Relaxed structures: Hg3ZnSe2Te2

In Hg3ZnSe2Te2, every Zn atom was replaced by Be or Cd. Each began in the structure of Hg3ZnSe2Te2, and the atoms and the lattice relaxed within its symmetry.

Hg3ZnSe2Te2 (Pmm2), relaxed in SOGGA (VASP):
{"group": "Pmm2", "cell": {"a": 4.356, "b": 8.79, "c": 6.175}, "sites": [["Hg", "1b", 0, 0.5, 0.9877], ["Hg", "2h", 0.5, 0.2406, 0.5172], ["Se", "1c", 0.5, 0, 0.7812], ["Se", "1d", 0.5, 0.5, 0.7399], ["Te", "2g", 0, 0.2372, 0.2369], ["Zn", "1a", 0, 0, 0.9829]]}

Hg3ZnSe2Te2 (Pmm2), relaxed in AM05 (SIESTA):
{"group": "Pmm2", "cell": {"a": 4.367, "b": 8.82, "c": 6.168}, "sites": [["Hg", "1b", 0, 0.5, 0.9899], ["Hg", "2h", 0.5, 0.243, 0.5171], ["Se", "1c", 0.5, 0, 0.7771], ["Se", "1d", 0.5, 0.5, 0.743], ["Te", "2g", 0, 0.2373, 0.2371], ["Zn", "1a", 0, 0, 0.9817]]}

Hg3BeSe2Te2 (Pmm2), relaxed in SOGGA (VASP):
{"group": "Pmm2", "cell": {"a": 4.229, "b": 8.62, "c": 6.098}, "sites": [["Be", "1a", 0, 0, 0.9878], ["Hg", "1b", 0, 0.5, 0.9875], ["Hg", "2h", 0.5, 0.2289, 0.5197], ["Se", "1c", 0.5, 0, 0.8116], ["Se", "1d", 0.5, 0.5, 0.7265], ["Te", "2g", 0, 0.2248, 0.2237]]}

Hg3BeSe2Te2 (Pmm2), relaxed in r2SCAN (our DFT code):
{"group": "Pmm2", "cell": {"a": 4.284, "b": 8.722, "c": 6.166}, "sites": [["Be", "1a", 0, 0, 0.9918], ["Hg", "1b", 0, 0.5, 0.9855], ["Hg", "2h", 0.5, 0.2283, 0.5192], ["Se", "1c", 0.5, 0, 0.8111], ["Se", "1d", 0.5, 0.5, 0.7256], ["Te", "2g", 0, 0.2254, 0.2238]]}

Hg3CdSe2Te2 (Pmm2), relaxed in SOGGA (VASP):
{"group": "Pmm2", "cell": {"a": 4.463, "b": 8.917, "c": 6.272}, "sites": [["Cd", "1a", 0, 0, 0.9789], ["Hg", "1b", 0, 0.5, 0.9879], ["Hg", "2h", 0.5, 0.2512, 0.5153], ["Se", "1c", 0.5, 0, 0.7511], ["Se", "1d", 0.5, 0.5, 0.7518], ["Te", "2g", 0, 0.2482, 0.2498]]}

Hg3CdSe2Te2 (Pmm2), relaxed in r2SCAN (our DFT code):
{"group": "Pmm2", "cell": {"a": 4.515, "b": 9.03, "c": 6.349}, "sites": [["Cd", "1a", 0, 0, 0.9772], ["Hg", "1b", 0, 0.5, 0.9893], ["Hg", "2h", 0.5, 0.2519, 0.5154], ["Se", "1c", 0.5, 0, 0.7512], ["Se", "1d", 0.5, 0.5, 0.7523], ["Te", "2g", 0, 0.2477, 0.2496]]}

Hg3CdSe2Te2 (Pmm2), relaxed in AM05 (SIESTA):
{"group": "Pmm2", "cell": {"a": 4.468, "b": 8.92, "c": 6.283}, "sites": [["Cd", "1a", 0, 0, 0.9774], ["Hg", "1b", 0, 0.5, 0.9888], ["Hg", "2h", 0.5, 0.2516, 0.5157], ["Se", "1c", 0.5, 0, 0.7491], ["Se", "1d", 0.5, 0.5, 0.7527], ["Te", "2g", 0, 0.248, 0.2503]]}

Hg3CdSe2Te2 (Pmm2), held on the lattice of Hg3ZnSe2Te2, relaxed in PBEsol (our DFT code):
{"group": "Pmm2", "cell": {"a": 4.368, "b": 8.817, "c": 6.197}, "sites": [["Cd", "1a", 0, 0, 0.9782], ["Hg", "1b", 0, 0.5, 0.9899], ["Hg", "2h", 0.5, 0.2516, 0.5175], ["Se", "1c", 0.5, 0, 0.7495], ["Se", "1d", 0.5, 0.5, 0.7512], ["Te", "2g", 0, 0.2472, 0.2481]]}

Hg3CdSe2Te2 (Pmm2), held on the lattice of Hg3ZnSe2Te2, relaxed in SOGGA (VASP):
{"group": "Pmm2", "cell": {"a": 4.356, "b": 8.79, "c": 6.175}, "sites": [["Cd", "1a", 0, 0, 0.9782], ["Hg", "1b", 0, 0.5, 0.9902], ["Hg", "2h", 0.5, 0.2517, 0.5174], ["Se", "1c", 0.5, 0, 0.749], ["Se", "1d", 0.5, 0.5, 0.7514], ["Te", "2g", 0, 0.2473, 0.2482]]}

Hg3CdSe2Te2 (Pmm2), held on the lattice of Hg3ZnSe2Te2, relaxed in r2SCAN (our DFT code):
{"group": "Pmm2", "cell": {"a": 4.4, "b": 8.896, "c": 6.253}, "sites": [["Cd", "1a", 0, 0, 0.9763], ["Hg", "1b", 0, 0.5, 0.9922], ["Hg", "2h", 0.5, 0.2527, 0.5176], ["Se", "1c", 0.5, 0, 0.7483], ["Se", "1d", 0.5, 0.5, 0.7521], ["Te", "2g", 0, 0.2467, 0.248]]}
